Crystal record: Zr4MoN5 (R-3m)

Zr4MoN5 was modelled from Ti4MoN5 (R-3m; itself made from TiN by substitution) by replacing Ti by Zr.

How was it computed?
We optimised the atoms and lattice with plane-wave PBE in VASP, keeping the symmetry. For comparison we relaxed it with the machine-learned potential MACE-MPA-0.

Computing times, on virtual CPUs of a shared server
Method | k-points | One run
PBE (VASP) | 11×11×11 | 2.5 min on 6 CPUs
r2SCAN (VASP) | 11×11×11 | 6.8 min on 8 CPUs
MACE-MPA-0 | n/a | under 1 s on 1 CPU
One run is the wall time to compute the 10-atom cell from scratch, at fixed geometry with those k-points, plus any analysis of its bands, orbitals and charges, which differs between methods.

In a related crystal, the density of states at E_F still moved on a denser k-mesh. The density of states is a broadened average over interpolated bands, and can be 20% or more from the value at the Fermi level itself.

Where are the atoms?
The crystal is trigonal (R-3m). Its primitive cell in JSON:
{"lattice_angstrom": [[-1.6157, -2.7985, 0.0], [-1.6157, 2.7985, 0.0], [1.6157, -0.9328, -12.9579]], "species": ["N", "N", "N", "N", "N", "Zr", "Zr", "Zr", "Zr", "Mo"], "fractional": [[0.6977, 0.3953, 0.093], [0.3023, 0.6047, 0.907], [0.9025, 0.8051, 0.7076], [0.5, 0.0, 0.5], [0.0975, 0.1949, 0.2924], [0.3968, 0.7936, 0.1904], [0.6032, 0.2064, 0.8096], [0.2008, 0.4015, 0.6023], [0.7992, 0.5985, 0.3977], [0.0, 0.0, 0.0]]}

What does the calculation predict?
Formation energy (eV/atom): PBE gives −1.426, MACE-MPA-0 gives −1.424
Volume per atom (Å³): PBE gives 11.72, MACE-MPA-0 gives 11.92
Bulk modulus (GPa): MACE-MPA-0 gives 238
Density of states at E_F (states/eV per atom): PBE gives 0.47

It has no band gap in PBE, and the states at the Fermi level are mainly Zr d and Mo d.

What is known of its stability?
At 0 K, MACE-MPA-0 finds it unstable, with imaginary vibration in a supercell of 40 atoms (down to 123i cm⁻¹).